Sc3B5Sb8 (P3m1)

This crystal was modelled from Al3B5N8 (P3m1; itself made from BN by substitution) by replacing N by As, then replacing As by Sb, then replacing Al by Sc.

How was it computed?
The geometry is from PBE+D3(BJ) (VASP, 520 eV cutoff) under symmetry constraints. Single-point runs followed with r2SCAN+rVV10 (VASP).

Computing times, on virtual CPUs of a shared server
Method | k-points | One run
PBE+D3(BJ) (VASP) | 10×10×1 | 2.8 min on 2 CPUs
r2SCAN+rVV10 (VASP) | 10×10×1 | 96 min on 1 CPU
One run is the wall time to compute the 16-atom cell from scratch, at fixed geometry with those k-points, plus any analysis of its bands, orbitals and charges, which differs between methods.

An atom moved by 1.5 Å as the cell relaxed, so its bonds may not be those that it was built with. A machine-learned potential finds that this structure, once disturbed, distorts and gains at least 185 meV per atom. The density of states is a broadened average over interpolated bands, and can be 20% or more from the value at the Fermi level itself.

Where are the atoms?
The crystal is trigonal (P3m1). Its primitive cell in extended XYZ format, in Å:
16
Lattice="3.6223 0 0 -1.8111 3.137 0 0 0 27.7866" pbc="T T T"
B 0 0 2.119
B 0 0 11.172
B 0 0 7.447
B 0 0 25.455
B 0 0 23.797
Sb 1.811 1.046 1.505
Sb 0 2.091 6.479
Sb 1.811 1.046 9.324
Sb 0 2.091 12.168
Sb 1.811 1.046 16.244
Sb 0 2.091 20.355
Sb 1.811 1.046 22.9
Sb 0 2.091 26.439
Sc 0 0 4.397
Sc 0 0 18.251
Sc 0 0 14.241

What is known of its stability?
In PBE+D3(BJ) it is unstable against its elements.

What does the calculation predict?
Property | PBE+D3(BJ) | r2SCAN+rVV10
Formation energy (eV/atom) | 0.220 | n/a
Volume per atom (Å³) | 19.73 | n/a
Density of states within 0.4 eV of E_F (states/eV per atom) | 0.56 | 0.51

It has no band gap in PBE+D3(BJ), and the states at the Fermi level are mainly Sc d and Sb p.